Computed properties of Ba2CaPbO (P4/mmm)

Ba2CaPbO was modelled from Sr3PbO (Pm-3m) by replacing Sr by Ba, then replacing 33.3% of the Ba by Ca in an ordered pattern.

How was it computed?
VASP relaxed the cell in PBEsol, with PBE PAW potentials (O, Ca_sv, Ba_sv, Pb_d), a 520 eV cutoff, Gaussian smearing of 0.1 eV. That geometry also served for SCAN (VASP). A copy was also relaxed with the machine-learned potential SevenNet-l3i5 and LDA (GPAW).

Computing times, on virtual CPUs of a shared server
Method | k-points | One run
PBEsol (VASP) | 7×7×7 | not given
LDA (GPAW) | 7×7×7 | 4.4 min on 2 CPUs
SCAN (VASP) | 7×7×7 | not given
HSE06 (VASP) | 4×4×4 | not given
SevenNet-l3i5 | n/a | under 1 s on 1 CPU
One run is the wall time to compute the 5-atom cell from scratch, at fixed geometry with those k-points, plus any analysis of its bands, orbitals and charges, which differs between methods.

The density of states is a broadened average over interpolated bands, and can be 20% or more from the value at the Fermi level itself.

Where are the atoms?
The crystal is tetragonal (P4/mmm). Its primitive cell in extended XYZ format, in Å:
5
Lattice="5.4764 0 0 0 4.8735 0 0 0 5.4764" pbc="T T T"
O 2.738 2.437 2.738
Ca 2.738 0 2.738
Ba 0 2.437 2.738
Ba 2.738 2.437 0
Pb 0 0 0

What is known of its stability?
At 0 K, PBEsol finds no imaginary vibration at the zone centre, though SevenNet-l3i5 finds a vibration that is very soft or unstable.

What does the calculation predict?
Property | PBEsol | SevenNet-l3i5 | SCAN | LDA
Formation energy (eV/atom) | −1.429 | −1.391 | n/a | −1.563
Volume per atom (Å³) | 29.23 | 31.81 | n/a | 28.00
Bulk modulus (GPa) | 43 | 36 | n/a | n/a
Density of states within 0.4 eV of E_F (states/eV per atom) | 0.26 | n/a | 0.20 | 0.26
Shear modulus (GPa) | 27 | 17 | n/a | n/a

It has no band gap in PBEsol, and the states at the Fermi level are mainly Ba d and Pb p.